SnAsSe3 (P63mc)

The starting structure is a calculated one from the Alexandria database (agm005820279).

How was it computed?
The geometry is from r2SCAN+D3(BJ) (VASP, 450 eV cutoff) under symmetry constraints. Single-point runs followed with the hybrid HSE06+D3(BJ) (VASP).

Computing times, on virtual CPUs of a shared AMD EPYC server
Method | k-points | One run
r2SCAN+D3(BJ) (VASP) | 10×10×2 | not given
r2SCAN+D3(BJ) (GPAW) | 10×10×2 | 4.1 min on 8 CPUs
MS-PBEl (VASP) | 10×10×2 | not given
r2SCAN (VASP) | 10×10×2 | not given
HSE06+D3(BJ) (VASP) | 10×10×2 | not given
One run is the wall time to compute the 10-atom cell from scratch, at fixed geometry with those k-points, plus any analysis of its bands, orbitals and charges, which differs between methods. HSE06+D3(BJ) (VASP) takes its exact exchange from every second k-point along each axis.

HSE06+D3(BJ) tends to make a metal's bands too wide and its moments too large, so a GGA is often nearer to measurement. The density of states is a broadened average over interpolated bands, and can be 20% or more from the value at the Fermi level itself. The k-mesh alone can make changes of about 3% in the density of states, so its trend here is hardly resolved.

Where are the atoms?
data_SnAsSe3
_symmetry_space_group_name_H-M 'P63mc'
_symmetry_Int_Tables_number 186
_cell_length_a 3.853
_cell_length_b 3.853
_cell_length_c 18.998
_cell_angle_alpha 90
_cell_angle_beta 90
_cell_angle_gamma 120
loop_
_atom_site_label
_atom_site_fract_x
_atom_site_fract_y
_atom_site_fract_z
As1 0.3333 0.6667 0.1915
Se1 0 0 0.2661
Se2 0.6667 0.3333 0.1005
Se3 0.6667 0.3333 0.4188
Sn1 0 0 0.0004

What does the calculation predict?
Property | Method and value
Formation energy (eV/atom) | r2SCAN+D3(BJ) gives −0.227
Volume per atom (Å³) | r2SCAN+D3(BJ) gives 24.42
Density of states at E_F (states/eV per atom) | r2SCAN+D3(BJ) gives 0.50, HSE06+D3(BJ) gives 0.41

It has no band gap in r2SCAN+D3(BJ), and the states at the Fermi level are mainly Se p and Sn s. It has none in HSE06+D3(BJ) either.